Mn2CuAgIn8 (P422)

This crystal was derived from MnCuIn4 (I422; itself made from Al2Cu by substitution) by replacing 50% of the Cu by Au in an ordered pattern, then replacing Au by Ag.

How was it computed?
We optimised the atoms and lattice with plane-wave PBE in GPAW, keeping the symmetry. For comparison we relaxed it with the machine-learned potential MACE-MPA-0.

Computing times, on virtual CPUs of a shared server
Method | k-points | One run
PBE (GPAW) | 6×5×5 | 3.5 min on 8 CPUs
revTPSS (VASP) | 6×5×5 | not given
MACE-MPA-0 | n/a | under 1 s on 1 CPU
One run is the wall time to compute the 12-atom cell from scratch, at fixed geometry with those k-points, plus any analysis of its bands, orbitals and charges, which differs between methods.

The density of states is a broadened average over interpolated bands, and can be 20% or more from the value at the Fermi level itself. The formation energy's elemental references include antiferromagnetic fcc Mn. Bulk Mn2CuAgIn8 was computed with one antiparallel order, which can lower its symmetry. At its relaxed geometry under PBE, the parallel order ends about 165 meV per magnetic atom higher, and no other order was tried.

Where are the atoms?
Tetragonal, P422 (No. 89), with a = 6.681 Å, c = 5.725 Å
Mn 1b (0, 0, 1/2), 1c (1/2, 1/2, 0)
Ag 1a (0, 0, 0)
Cu 1d (1/2, 1/2, 1/2)
In 8p (0.175, 0.335, 0.255)

What is known of its stability?
At 0 K, MACE-MPA-0 finds no imaginary vibration at the zone centre. In PBE it is unstable against its elements.

What does the calculation predict?
Property | Method and value
Formation energy (eV/atom) | PBE gives 0.047, MACE-MPA-0 gives 0.048
Volume per atom (Å³) | PBE gives 21.30, MACE-MPA-0 gives 21.50
Bulk modulus (GPa) | MACE-MPA-0 gives 53
Density of states within 0.4 eV of E_F (states/eV per atom) | PBE gives 0.50

It has no band gap in PBE, and the states at the Fermi level are mainly Mn d and In p.